Tetragonal Fe7CoPtNi5 from first principles

This crystal was derived from Fe7CoPdNi5 (P4mm; itself made from NiFe by substitution) by replacing Pd by Pt.

We optimised the atoms and lattice with plane-wave PBEsol in VASP, keeping the symmetry. For comparison we relaxed it with the machine-learned potential PET-OMat-S.

Computing times, on virtual CPUs of a shared Intel Xeon server
Method | k-points | One run
PBEsol (VASP) | 12×12×1 | 4 min on 12 CPUs
PET-OMat-S | n/a | under 1 s on 1 CPU
One run is the wall time to compute the 14-atom cell from scratch, at fixed geometry with those k-points, plus any analysis of its bands, orbitals and charges, which differs between methods.

The density of states is a broadened average over interpolated bands, and can be 20% or more from the value at the Fermi level itself. The spins were started parallel, and another order may lie lower.

The crystal is tetragonal (P4mm). Its primitive cell in extended XYZ format, in Å:
14
Lattice="-2.5337 0 0 0 -2.5337 0 0 0 24.4751" pbc="T T T"
Fe 0 0 0.242
Fe 0 0 3.609
Fe 0 0 7.044
Fe 0 0 10.476
Fe 0 0 13.914
Fe 0 0 17.351
Fe 0 0 20.785
Co -1.267 -1.267 1.935
Ni -1.267 -1.267 5.322
Ni -1.267 -1.267 8.757
Ni -1.267 -1.267 12.196
Ni -1.267 -1.267 15.63
Ni -1.267 -1.267 19.074
Pt -1.267 -1.267 22.75

Property | PBEsol | PET-OMat-S
Formation energy (eV/atom) | −0.031 | −0.053
Spin moment per atom (μB) | 1.65 | n/a
Volume per atom (Å³) | 11.22 | 11.45
Bulk modulus (GPa) | n/a | 132
Density of states within 0.4 eV of E_F (states/eV per atom) | 0.92 | n/a

It has no band gap in PBEsol, and the states at the Fermi level are mainly Fe d and Ni d. LAK in the program VASP has no result, as it failed a test of convergence.

At 0 K, PET-OMat-S finds no imaginary vibration at the zone centre.